Relaxed structures: Cd2SnO4

The crystal structure of Cd2SnO4 was changed from Pbam to C2/m or Imma. The composition was held, and the atoms and the lattice relaxed within each structure's symmetry.

Cd2SnO4 (Pbam), relaxed in r2SCAN (our DFT code):
{"group": "Pbam", "cell": {"a": 5.587, "b": 9.934, "c": 3.2}, "sites": [["Cd", "4g", 0.06, 0.3233, 0], ["O", "4g", 0.2343, 0.0407, 0], ["O", "4h", 0.1359, 0.8081, 0.5], ["Sn", "2b", 0, 0, 0.5]]}

Cd2SnO4 (Pbam), relaxed in LDA (CP2K):
{"group": "Pbam", "cell": {"a": 5.53, "b": 9.878, "c": 3.172}, "sites": [["Cd", "4g", 0.0579, 0.3239, 0], ["O", "4g", 0.2359, 0.0384, 0], ["O", "4h", 0.1343, 0.808, 0.5], ["Sn", "2b", 0, 0, 0.5]]}

Cd2SnO4 (C2/m), relaxed in r2SCAN+D3(BJ)-ATM (our DFT code):
{"group": "C2/m", "cell": {"a": 10.967, "b": 3.258, "c": 5.729, "beta": 115.65}, "sites": [["Cd", "4i", 0.18, 0.5, 0.6655], ["O", "4i", 0.1192, 0, 0.3834], ["O", "4i", 0.12, 0.5, 0.9766], ["Sn", "2a", 0, 0, 0]]}

Cd2SnO4 (Imma), relaxed in r2SCAN (our DFT code):
{"group": "Imma", "cell": {"a": 6.411, "b": 6.457, "c": 9.47}, "sites": [["Cd", "4c", 0.25, 0.25, 0.25], ["Cd", "4e", 0, 0.25, 0.6392], ["O", "8h", 0, 0.0098, 0.2146], ["O", "8i", 0.217, 0.25, 0.0005], ["Sn", "4a", 0, 0, 0]]}

Cd2SnO4 (Imma), relaxed in PBEsol (our DFT code):
{"group": "Imma", "cell": {"a": 6.4, "b": 6.472, "c": 9.429}, "sites": [["Cd", "4c", 0.25, 0.25, 0.25], ["Cd", "4e", 0, 0.25, 0.6399], ["O", "8h", 0, 0.0109, 0.2163], ["O", "8i", 0.2183, 0.25, 0.0002], ["Sn", "4a", 0, 0, 0]]}

Cd2SnO4 (Imma), relaxed in r2SCAN+D3(BJ)-ATM (our DFT code):
{"group": "Imma", "cell": {"a": 6.389, "b": 6.443, "c": 9.458}, "sites": [["Cd", "4c", 0.25, 0.25, 0.25], ["Cd", "4e", 0, 0.25, 0.639], ["O", "8h", 0, 0.0093, 0.2146], ["O", "8i", 0.2176, 0.25, 0.0008], ["Sn", "4a", 0, 0, 0]]}
